Magnetic moments of Ag2Ti7Cr2O19 (C2/m)

The starting structure is that of Na2Ti9O19 (C2/m), with the Ti on one of its sites replaced by Cr, and Na replaced by Ag.

VASP relaxed the atoms and the lattice in PBE+U, with PBE PAW potentials (O, Ti_pv, Cr_pv, Ag), a 520 eV cutoff, Gaussian smearing of 0.05 eV, U = 3.7 eV on Cr d and 6×6×2 k-points along the computed cell's own vectors. r2SCAN was run once at that geometry, with no U, from the same starting spins. Its potential for Cr has the 3p shell in the core. The spins are collinear and spin–orbit coupling is left out, so no moment has an orbital part. An atom's moment is the part within a sphere round it, so the atoms' moments needn't add up to the cell's. In a test, such moments on V to Ni lay typically 0.2 to 0.4 μB from measured ordered moments. In a test, a search of spin orders like the one below ended with antiparallel spins for three in four known antiferromagnets, and with parallel ones for seven in eight ferromagnets.

Computing times, on virtual CPUs of a shared Intel Xeon server
Method | k-points | Work | Runs | Total CPU time
PBE+U (VASP) | 6×6×2 | 1 cell of 30 atoms, relaxed | 5 | 11 h
r2SCAN (VASP) | 6×6×2 | 1 cell of 30 atoms, fixed geometry | 1 | 4.6 h
A total includes any relaxation, mostly from another method's geometry, and further runs for band edges, spin states, other properties or references, whose cells and meshes can differ.

A machine-learned potential finds that the relaxed structure, once disturbed, distorts and gains about 13 meV per atom or more. In a metal, r2SCAN tends to overstate moments. The PBE+U formation energy is against the pure elements, each relaxed by the same method but with no U on Cr. It includes the fitted corrections of Wang et al. (2021) that the Materials Project uses: −0.687 eV for each O and −1.999 eV for each Cr. In a test on known compounds, such values lay typically 0.05 eV per atom from measured enthalpies, and over 0.18 in one case of ten. It doesn't show whether the crystal is stable against other compounds.

The crystal is monoclinic, C2/m (No. 12), with a = 12.308 Å, b = 3.823 Å, c = 15.832 Å, β = 104.1°. These and the sites are of the conventional cell, and the computed one has 30 atoms.

Element | Site | Position | Spin moment in PBE+U (μB) | Spin moment in r2SCAN (μB)
O | 4i | 0.2450, 0, 0.2661 | −0.08 | −0.05
O | 4i | 0.1375, 0, 0.0031 | 0.00 | 0.00
O | 4i | 0.0733, 0, 0.7458 | −0.02 | 0.00
O | 4i | 0.3551, 0, 0.1189 | 0.00 | 0.00
O | 4i | 0.0811, 0, 0.4073 | −0.08 | −0.06
O | 4i | 0.6221, 0, 0.2928 | −0.03 | −0.02
O | 4i | 0.1549, 0, 0.5914 | −0.27 | −0.24
O | 4i | 0.7284, 0, 0.1464 | −0.02 | −0.01
O | 2d | 0, 1/2, 1/2 | −0.17 | −0.15
O | 4i | 0.0490, 0, 0.1497 | 0.00 | 0.00
Ti | 4i | 0.1922, 0, 0.1178 | 0.00 | 0.00
Ti | 4i | 0.0810, 0, 0.2866 | 0.04 | 0.05
Ti | 4i | 0.1070, 0, 0.8805 | 0.01 | 0.01
Ti | 2c | 0, 0, 1/2 | 0.07 | 0.08
Cr | 4i | 0.2159, 0, 0.7123 | 2.64 | 2.45
Ag | 4i | 0.3195, 0, 0.5396 | −0.14 | −0.11

Property | Method and value
Net spin moment of the 30-atom cell | PBE+U gives 4.00 μB, r2SCAN gives 4.00 μB
Formation energy | PBE+U gives −2.836 eV/atom
Volume | PBE+U gives 12.04 Å³ per atom

In PBE+U the state given has parallel spins, and no gap or one of under 0.1 eV. Its spins started with sizes of 0.6 μB on Ti and 4 μB on Cr. The crystal was first relaxed from a start with parallel spins, and one other pattern of signs was then tried at that geometry. The first state is the one given. The other had antiparallel spins that cancel, and lay 29 meV per atom of Cr above it. An order that wasn't tried may lie lower. The relaxation kept the symmetry of the atoms and their starting spins. Any distortions of under 0.02 Å were then averaged out.